Monoclinic HgBiO2 from first principles

This crystal was modelled from AgBiO2 (P63/mmc) by replacing Ag by In, then replacing In by Hg, then relaxing it anew from a structure of space group C2/m.

How was it computed?
The geometry is from PBE+D3(BJ) (Quantum ESPRESSO, 45 Ry cutoff) under symmetry constraints. Single-point runs followed with r2SCAN (VASP).

Computing times, on virtual CPUs of a shared server
Method | k-points | One run
PBE+D3(BJ) (Quantum ESPRESSO) | 7×7×4 | 2.8 min on 8 CPUs
r2SCAN (VASP) | 7×7×4 | not given
One run is the wall time to compute the 8-atom cell from scratch, at fixed geometry with those k-points, plus any analysis of its bands, orbitals and charges, which differs between methods.

The cell's proportions changed by 38% as it relaxed. A machine-learned potential finds that this structure, once disturbed, distorts and gains at least 32 meV per atom. Spin-orbit coupling is left out of the properties listed below, though the crystal holds Bi and Hg.

Where are the atoms?
The crystal is monoclinic, C2/m (No. 12), with a = 13.242 Å, b = 3.608 Å, c = 6.585 Å, β = 99.8°. Its sites are O 4i (0.3510, 0, 0.527), 4i (0.8067, 0, 0.143); Hg 2a (0, 0, 0), 2d (0, 1/2, 1/2); Bi 4i (0.2301, 0, 0.238).

What does the calculation predict?
Band gap (eV): PBE+D3(BJ) gives 1.13, r2SCAN gives 1.35
Formation energy (eV/atom): PBE+D3(BJ) gives −0.788
Volume per atom (Å³): PBE+D3(BJ) gives 19.38
Harmonic-mean electron mass (m_e): PBE+D3(BJ) gives 0.283, r2SCAN gives 0.293

In PBE+D3(BJ) the gap is nearly direct; the valence edge is mainly O p; the conduction edge is mainly Hg p and Bi p.